Monoclinic Ag2Au6BiSb from first principles

This crystal was derived from AgAu3Sn (C2/c) by replacing Sn by Sb, then replacing 50% of the Sb by In in an ordered pattern, then replacing In by Bi.

How was it computed?
Our DFT code relaxed the cell in PBEsol, with our DFT code's soft PAW datasets, plane waves to 420 eV, Gaussian smearing of 0.1 eV. A copy was also relaxed with the hybrid HSE06 (our DFT code), the machine-learned potential PET-OMAD-S and r2SCAN (VASP).

Computing times, on virtual CPUs of a shared AMD EPYC server
Method | k-points | One run
PBEsol (our DFT code) | 7×7×6 | 2.2 min on 1 CPU
OFR2 (VASP) | 7×7×6 | not given
r2SCAN (VASP) | 7×7×6 | not given
HSE06 (our DFT code) | 7×7×6 | 2.2 min on 12 CPUs
HISS (our DFT code) | 7×7×6 | 2 min on 12 CPUs
PET-OMAD-S | n/a | under 1 s on 1 CPU
One run is the wall time to compute the 10-atom cell from scratch, at fixed geometry with those k-points, plus any analysis of its bands, orbitals and charges, which differs between methods.

HSE06 tends to make a metal's bands too wide and its moments too large, so a GGA is often nearer to measurement. The density of states is a broadened average over interpolated bands, and can be 20% or more from the value at the Fermi level itself.

What does the calculation predict?
Property | PBEsol | HSE06 | PET-OMAD-S | r2SCAN
Formation energy (eV/atom) | 0.027 | 0.029 | 0.029 | 0.056
Volume per atom (Å³) | 18.77 | 19.46 | 18.69 | 19.52
Bulk modulus (GPa) | n/a | n/a | 115 | n/a
Density of states at E_F (states/eV per atom) | 0.37 | 0.30 | n/a | 0.35

It has no band gap in PBEsol. It has none in HSE06 or HISS either.

What is known of its stability?
At 0 K, PET-OMAD-S finds no imaginary vibration in a supercell of 80 atoms. In PBEsol it is unstable against its elements.

Where are the atoms?
The crystal is monoclinic, C2 (No. 5), with a = 5.109 Å, b = 15.231 Å, c = 5.068 Å, β = 107.9°. Its sites are Ag 2a (0, 0.1432, 0), 2b (0, 0.8553, 1/2); Bi 2a (0, 0.3506, 0); Sb 2b (0, 0.6515, 1/2); Au 2a (0, 0.5527, 0), 2b (0, 0.4546, 1/2), 2a (0, 0.7492, 0), 2b (0, 0.2427, 1/2), 2a (0, 0.9553, 0), 2b (0, 0.0449, 1/2).